Computed properties of Pb3C2Ge (P21)

Pb3C2Ge was derived from Si3C2Ge (Cmc21; itself made from SiC by substitution) by replacing Si by Pb.

Method
PBE: plane-wave DFT (VASP), gave the structure
PET-MAD-S 1.6: machine-learned potential, relaxed for itself

Computing times, on virtual CPUs of a shared server
Method | k-points | One run
PBE (VASP) | 8×5×8 | 3.3 min on 16 CPUs
r2SCAN (VASP) | 8×5×8 | 6.7 min on 6 CPUs
PET-MAD-S 1.6 | n/a | under 1 s on 1 CPU
One run is the wall time to compute the 12-atom cell from scratch, at fixed geometry with those k-points, plus any analysis of its bands, orbitals and charges, which differs between methods.

The relaxed crystal lies within 0.1 Å of the higher symmetry Cmc21. In a test of crystals so near a higher symmetry, about one in twenty had stopped over 1 meV per atom short of its minimum. The density of states is a broadened average over interpolated bands, and can be 20% or more from the value at the Fermi level itself. The formation energy's elemental references include diamond-cubic C.

Properties
Formation energy (eV/atom): PBE gives 1.143, PET-MAD-S 1.6 gives 1.114
Volume per atom (Å³): PBE gives 23.29, PET-MAD-S 1.6 gives 22.72
Bulk modulus (GPa): PET-MAD-S 1.6 gives 64
Density of states within 0.4 eV of E_F (states/eV per atom): PBE gives 0.22

It has no band gap in PBE.

Stability
At 0 K, PET-MAD-S 1.6 finds no imaginary vibration in a supercell of 48 atoms. In PBE it is unstable against its elements.

Structure
The crystal is monoclinic (P21). Its primitive cell in extended XYZ format, in Å:
12
Lattice="3.9074 -0.0003 0 0 0 6.6848 1.9546 -10.7011 0" pbc="T T T"
C 3.908 -9.498 5.795
C 3.908 -4.699 2.573
C 1.954 -6.002 5.916
C 1.954 -1.203 2.453
Pb 1.954 -8.305 6.381
Pb 3.91 -9.828 3.487
Pb 3.908 -5.051 0.195
Pb 1.954 -5.65 3.538
Pb 1.952 -0.873 0.144
Pb 3.908 -2.396 3.039
Ge 1.957 -8.211 2.458
Ge 3.905 -2.491 5.801